Relaxed structures: CrI3

In a sheet of CrI3, a fraction x of the I atoms was replaced by Br. Every composition used one cell of 8 atoms with 6 of these sites, and the atoms and the in-plane lattice relaxed.

A sheet of CrI3, spin-polarized, relaxed in PBEsol:
8
Lattice="6.8158 0 0 -3.4079 5.9027 0 0 0 16.1361" pbc="T T F"
I 1.105 0.757 6.528
I 4.513 2.474 6.528
I 1.323 4.567 6.528
Cr 5.722 0.632 8.068
Cr 2.314 2.599 8.068
I 3.522 0.757 9.608
I 0.114 2.474 9.608
I 3.305 4.567 9.608

A sheet of Cr2I5Br, spin-polarized, relaxed in PBEsol:
8
Lattice="6.7039 -0.0576 0 -3.4018 5.8921 0 0 0 16.0813" pbc="T T F"
I 4.417 2.393 6.465
I 1.285 4.513 6.465
Br 1.033 0.826 6.651
Cr 5.654 0.586 8.022
Cr 2.232 2.538 8.022
I 3.445 0.681 9.543
I 3.254 4.499 9.543
I 0.078 2.479 9.615

A sheet of CrIBr2, spin-polarized, relaxed in PBEsol:
8
Lattice="6.4343 0.0527 0 -3.1715 5.5986 0 0 0 15.9431" pbc="T T F"
I 1.248 4.353 6.357
Br 1.051 0.752 6.619
Br 4.286 2.36 6.56
Cr 5.398 0.651 7.972
Cr 2.238 2.476 7.972
Br 3.137 4.365 9.324
Br 3.362 0.759 9.383
I 0.117 2.394 9.586

A sheet of Cr2IBr5, spin-polarized, relaxed in PBEsol:
8
Lattice="6.3239 0 0 -3.162 5.5796 0 0 0 15.897" pbc="T T F"
I 1.159 4.317 6.366
Br 1.04 0.713 6.571
Br 4.202 2.341 6.571
Cr 5.317 0.622 7.97
Cr 2.155 2.433 7.97
Br 3.03 4.317 9.34
Br 3.298 0.749 9.4
Br 0.136 2.306 9.4

A sheet of CrBr3, spin-polarized, relaxed in PBEsol:
8
Lattice="6.2889 0 0 -3.1444 5.4463 0 0 0 15.8509" pbc="T T F"
Br 1.019 0.701 6.507
Br 4.163 2.281 6.507
Br 1.222 4.214 6.507
Cr 5.279 0.583 7.925
Cr 2.135 2.398 7.925
Br 3.251 0.701 9.344
Br 0.106 2.281 9.344
Br 3.047 4.214 9.344
